Relaxed structures: Li3Mg2

In Li3Mg2, one Li atom in 24 (site 2 of 6) was replaced by Cu or Cd. All runs used one cell of 40 atoms, in which the atoms and the lattice relaxed.

Li3Mg2 (P3m1), relaxed in PBEsol (VASP):
{"group": "P3m1", "cell": {"a": 3.096, "c": 25.248}, "sites": [["Li", "1a", 0, 0, 0.3515], ["Li", "1a", 0, 0, 0.5492], ["Li", "1a", 0, 0, 0.7492], ["Li", "1a", 0, 0, 0.9484], ["Li", "1c", "2/3", "1/3", 0.2526], ["Li", "1c", "2/3", "1/3", 0.4504], ["Mg", "1a", 0, 0, 0.1529], ["Mg", "1c", "2/3", "1/3", 0.0472], ["Mg", "1c", "2/3", "1/3", 0.6492], ["Mg", "1c", "2/3", "1/3", 0.8494]]}

Cu substituting for Li (site 2 of 6) in Li3Mg2 (P3m1), 1 in 24, relaxed in PBEsol (VASP):
{"group": "P3m1", "cell": {"a": 6.162, "c": 24.852}, "sites": [["Cu", "1a", 0, 0, 0.3515], ["Li", "1a", 0, 0, 0.5443], ["Li", "1a", 0, 0, 0.7475], ["Li", "1a", 0, 0, 0.95], ["Li", "1b", "1/3", "2/3", 0.2544], ["Li", "1b", "1/3", "2/3", 0.45], ["Li", "3d", 0.0001, 0.5, 0.7475], ["Li", "3d", 0.0056, 0.5028, 0.3519], ["Li", "3d", 0.3176, 0.1588, 0.4414], ["Li", "3d", 0.3197, 0.1599, 0.2615], ["Li", "3d", 0.5001, 0.0001, 0.95], ["Li", "3d", 0.5018, 0.0036, 0.5439], ["Mg", "1a", 0, 0, 0.1578], ["Mg", "1b", "1/3", "2/3", 0.0504], ["Mg", "1b", "1/3", "2/3", 0.6452], ["Mg", "1b", "1/3", "2/3", 0.8494], ["Mg", "3d", 0.3332, 0.1666, 0.8493], ["Mg", "3d", 0.3334, 0.1667, 0.0504], ["Mg", "3d", 0.3336, 0.1668, 0.646], ["Mg", "3d", 0.5004, 0.0009, 0.1579]]}

Cd substituting for Li (site 2 of 6) in Li3Mg2 (P3m1), 1 in 24, relaxed in PBEsol (VASP):
{"group": "P3m1", "cell": {"a": 6.166, "c": 25.17}, "sites": [["Cd", "1a", 0, 0, 0.3506], ["Li", "1a", 0, 0, 0.5485], ["Li", "1a", 0, 0, 0.7491], ["Li", "1a", 0, 0, 0.9492], ["Li", "1b", "1/3", "2/3", 0.2527], ["Li", "1b", "1/3", "2/3", 0.4501], ["Li", "3d", 0, 0.5, 0.9492], ["Li", "3d", 0.0004, 0.5002, 0.351], ["Li", "3d", 0.3253, 0.1627, 0.4465], ["Li", "3d", 0.326, 0.163, 0.2553], ["Li", "3d", 0.5, 0.0001, 0.7492], ["Li", "3d", 0.5009, 0.0019, 0.5474], ["Mg", "1a", 0, 0, 0.154], ["Mg", "1b", "1/3", "2/3", 0.0483], ["Mg", "1b", "1/3", "2/3", 0.6482], ["Mg", "1b", "1/3", "2/3", 0.8498], ["Mg", "3d", 0.3334, 0.1667, 0.8497], ["Mg", "3d", 0.3336, 0.1668, 0.0483], ["Mg", "3d", 0.3341, 0.167, 0.6486], ["Mg", "3d", 0.5001, 0.0003, 0.1546]]}
